Computed properties of W2Ti4C5Si (P3m1)

W2Ti4C5Si was derived from W2Mo4C5Si (P3m1; itself made from MoC by substitution) by replacing Mo by Ti.

Method
Our DFT code relaxed the cell in r2SCAN, with our DFT code's soft PAW datasets, plane waves to 500 eV, Gaussian smearing of 0.1 eV. That geometry also served for the hybrid HSE06 (our DFT code). A copy was also relaxed with PBEsol (our DFT code) and the machine-learned potential PET-OMat-S.

Computing times, on virtual CPUs of a shared AMD EPYC server
Method | k-points | One run
r2SCAN (our DFT code) | 12×12×2 | 76 s on 1 CPU
PBEsol (our DFT code) | 12×12×2 | 39 s on 1 CPU
OFR2 (VASP) | 12×12×2 | not given
r2SCAN+SOC (our DFT code) | 12×12×2 | 2.4 min on 1 CPU
HSE06 (our DFT code) | 11×11×2 | 84 s on 4 CPUs
PET-OMat-S | n/a | under 1 s on 1 CPU
One run is the wall time to compute the 12-atom cell from scratch, at fixed geometry with those k-points, plus any analysis of its bands, orbitals and charges, which differs between methods.

The formation energy's elemental references include diamond-cubic C. HSE06 tends to make a metal's bands too wide and its moments too large, so a GGA is often nearer to measurement. The density of states is a broadened average over interpolated bands, and can be 20% or more from the value at the Fermi level itself.

Structure
The crystal is trigonal (P3m1). Its primitive cell in POSCAR format:
W2Ti4C5Si
1.0
2.975 0 0
-1.4875 2.5765 0
0 0 17.7572
C Si Ti W
5 1 4 2
Direct
0.3333 0.6667 0.0729
0.3333 0.6667 0.231
0.3333 0.6667 0.6065
0.3333 0.6667 0.7595
0.3333 0.6667 0.9167
0.3333 0.6667 0.416
0 0 0.9931
0 0 0.1442
0 0 0.5308
0 0 0.8419
0 0 0.3026
0 0 0.6848

Stability
At 0 K, PBEsol finds it unstable against strain.

Properties
Formation energy (eV/atom): r2SCAN gives −0.298, PBEsol gives −0.271, PET-OMat-S gives −0.235
Volume per atom (Å³): r2SCAN gives 11.34, PBEsol gives 11.13, PET-OMat-S gives 11.39
Density of states within 0.4 eV of E_F (states/eV per atom): r2SCAN gives 0.48, HSE06 gives 0.37, PBEsol gives 0.53
Highest phonon at Γ (cm⁻¹): PBEsol gives 714, PET-OMat-S gives 709

It has no band gap in r2SCAN, and the states at the Fermi level are mainly Ti d and W d. It has none in HSE06 either.